Crystal record: Ga2InB3N6 (P-62m)

Ga2InB3N6 was derived from Ga2AlB3N6 (P-62m; itself made from BN by substitution) by replacing Al by In.

Structure relaxed by HSE06+D3 in the program VASP. Relaxed separately: r2SCAN+D3(BJ) (VASP) and the machine-learned potential PET-OMat-S+D3(BJ).

Computing times, on virtual CPUs of a shared Intel Xeon server
Method | k-points | One run
HSE06+D3 (VASP) | 4×4×3 | 15 min on 16 CPUs
r2SCAN+D3(BJ) (VASP) | 6×6×4 | 4.1 min on 1 CPU
SCAN (VASP) | 6×6×4 | 6.9 min on 1 CPU
M06 (VASP) | 3×3×2 | 4.4 min on 6 CPUs
PET-OMat-S+D3(BJ) | n/a | under 1 s on 1 CPU
One run is the wall time to compute the 12-atom cell from scratch, at fixed geometry with those k-points, plus any analysis of its bands, orbitals and charges, which differs between methods. Semilocal runs correct the energies, forces and stresses of HSE06+D3 (VASP) for a coarse k-mesh, and a single run's time leaves them out.

A machine-learned potential finds that this structure, once disturbed, distorts and gains at least 700 meV per atom. HSE06+D3 (VASP): In tests on layered crystals, this functional mostly had a layer's own lattice within 1%, but put the layers 2 to 3% too far apart. The HSE06+D3 k-mesh is coarse, which can put its gap about 0.05 eV off. A review of the runs doubts the harmonic-mean electron mass from SCAN (VASP), as the result may owe much to the strain of another method's geometry.

Property | HSE06+D3 | r2SCAN+D3(BJ) | PET-OMat-S+D3(BJ)
Band gap (eV) | 1.97 | 0.93 | n/a
Formation energy (eV/atom) | n/a | 0.367 | 0.415
Volume per atom (Å³) | 14.27 | 13.40 | 13.66
Harmonic-mean electron mass (m_e) | 0.386 | 0.400 | n/a

In HSE06+D3 the gap is direct. Rev-vdW-DF2 in the program VASP disagrees on the harmonic-mean electron mass, giving 0.600 m_e. M06 typically makes a semiconductor's gap 0.5 eV too wide. The hybrid M06 in the program VASP disagrees on the band gap, giving 2.80 eV.

At 0 K, PET-OMat-S+D3(BJ) finds it unstable, with imaginary vibration at the zone centre (down to 417i cm⁻¹). In r2SCAN+D3(BJ) it is unstable against its elements.

The crystal is hexagonal (P-62m). Its primitive cell in extended XYZ format, in Å:
12
Lattice="5.2004 0 0 -2.6002 4.5036 0 0 0 7.3106" pbc="T T T"
B 0 3.002 3.655
B 2.6 1.501 3.655
B 0 0 3.655
N 1.735 3.005 3.655
N 3.339 0 0
N -0.865 1.499 3.655
N -1.669 2.891 0
N 1.731 0 3.655
N 0.931 1.612 0
In 0 0 0
Ga 0 3.002 0
Ga 2.6 1.501 0